Computed properties of Co3AgSn3 (Cm)

Co3AgSn3 was built from Ni3AgSn3 (Cm; itself made from Ni3Sn4 by substitution) by replacing Ni by Co.

Structure relaxed by PBEsol in the program VASP. Also run on that structure: r2SCAN (VASP) and BEEF-vdW (VASP). Relaxed separately: the machine-learned potential PET-OMat-S.

Computing times, on virtual CPUs of a shared Intel Xeon server
Method | k-points | One run
PBEsol (VASP) | 10×10×8 | not given
BEEF-vdW (VASP) | 10×10×8 | not given
r2SCAN (VASP) | 10×10×8 | not given
PET-OMat-S | n/a | under 1 s on 1 CPU
PBEsol+DMFT (w2dynamics) | 10×8×10 | 9.1 min on 16 CPUs
One run is the wall time to compute the 7-atom cell from scratch, at fixed geometry with those k-points, plus any analysis of its bands, orbitals and charges, which differs between methods. DMFT's k-points and times are for primitive cells, which can have fewer atoms, and one run covers its bands and all the iterations of its loop.

BEEF-vdW is a GGA with nonlocal correlation for dispersion forces, fitted with surface chemistry in mind. The density of states is a broadened average over interpolated bands, and can be 20% or more from the value at the Fermi level itself. The spins were started parallel, and another order may lie lower.

The crystal is monoclinic (Cm). Its primitive cell in fractional coordinates:
a, b, c = 6.277, 6.277, 5.093 Å; α, β, γ = 108.27°, 108.27°, 37.62°
Co 0.9884 0.9884 0.9819
Co 0.7845 0.7845 0.6874
Co 0.2131 0.2131 0.3528
Ag 0.4352 0.4352 0.6553
Sn 0.5704 0.5704 0.2685
Sn 0.8395 0.8395 0.2368
Sn 0.1689 0.1689 0.8173

Property | Method and value
Formation energy (eV/atom) | PBEsol gives 0.055, PET-OMat-S gives 0.098
Spin moment per atom (μB) | PBEsol gives 0.14, r2SCAN gives 0.50, BEEF-vdW gives 0.28
Volume per atom (Å³) | PBEsol gives 16.51, PET-OMat-S gives 17.44
Bulk modulus (GPa) | PET-OMat-S gives 97
Density of states at E_F (states/eV per atom) | PBEsol gives 0.98, r2SCAN gives 0.67, BEEF-vdW gives 0.97

It has no band gap in PBEsol, and the states at the Fermi level are mainly Co d. Dynamical mean-field theory (PBEsol+DMFT in w2dynamics; U = 7.3 eV and J = 0.88 eV on Co d) describes the paramagnet at 600 K. Such results depend on U and J. The paramagnet is a Fermi liquid. It has a mass enhancement of 1.6 and no large unscreened d moment.

At 0 K, PET-OMat-S finds no imaginary vibration in a supercell of 56 atoms. In PBEsol it is unstable against its elements.